Relaxed structures: WMo3Se7Te

In WMo3Se7Te, every Mo atom was replaced by V, Nb or Re. Each began in the structure of WMo3Se7Te, and the atoms and the lattice relaxed within its symmetry.

WMo3Se7Te (P3m1), relaxed in PBE+D3(BJ) (VASP):
{"group": "P3m1", "cell": {"a": 3.305, "c": 25.758}, "sites": [["Mo", "1a", 0, 0, 0.8773], ["Mo", "1c", "2/3", "1/3", 0.1236], ["Mo", "1c", "2/3", "1/3", 0.6318], ["Se", "1a", 0, 0, 0.0589], ["Se", "1a", 0, 0, 0.1883], ["Se", "1a", 0, 0, 0.6959], ["Se", "1c", "2/3", "1/3", 0.3055], ["Se", "1c", "2/3", "1/3", 0.4358], ["Se", "1c", "2/3", "1/3", 0.8126], ["Se", "1c", "2/3", "1/3", 0.9419], ["Te", "1a", 0, 0, 0.5577], ["W", "1a", 0, 0, 0.3707]]}

WV3Se7Te (P3m1), held on the lattice of WMo3Se7Te, spin-polarized, relaxed in PBE+D3(BJ) (VASP):
{"group": "P3m1", "cell": {"a": 3.305, "c": 25.76}, "sites": [["Se", "1a", 0, 0, 0.0591], ["Se", "1a", 0, 0, 0.1829], ["Se", "1a", 0, 0, 0.6963], ["Se", "1c", "2/3", "1/3", 0.3046], ["Se", "1c", "2/3", "1/3", 0.4351], ["Se", "1c", "2/3", "1/3", 0.8152], ["Se", "1c", "2/3", "1/3", 0.939], ["Te", "1a", 0, 0, 0.5633], ["V", "1a", 0, 0, 0.8771], ["V", "1c", "2/3", "1/3", 0.1209], ["V", "1c", "2/3", "1/3", 0.6368], ["W", "1a", 0, 0, 0.3698]]}
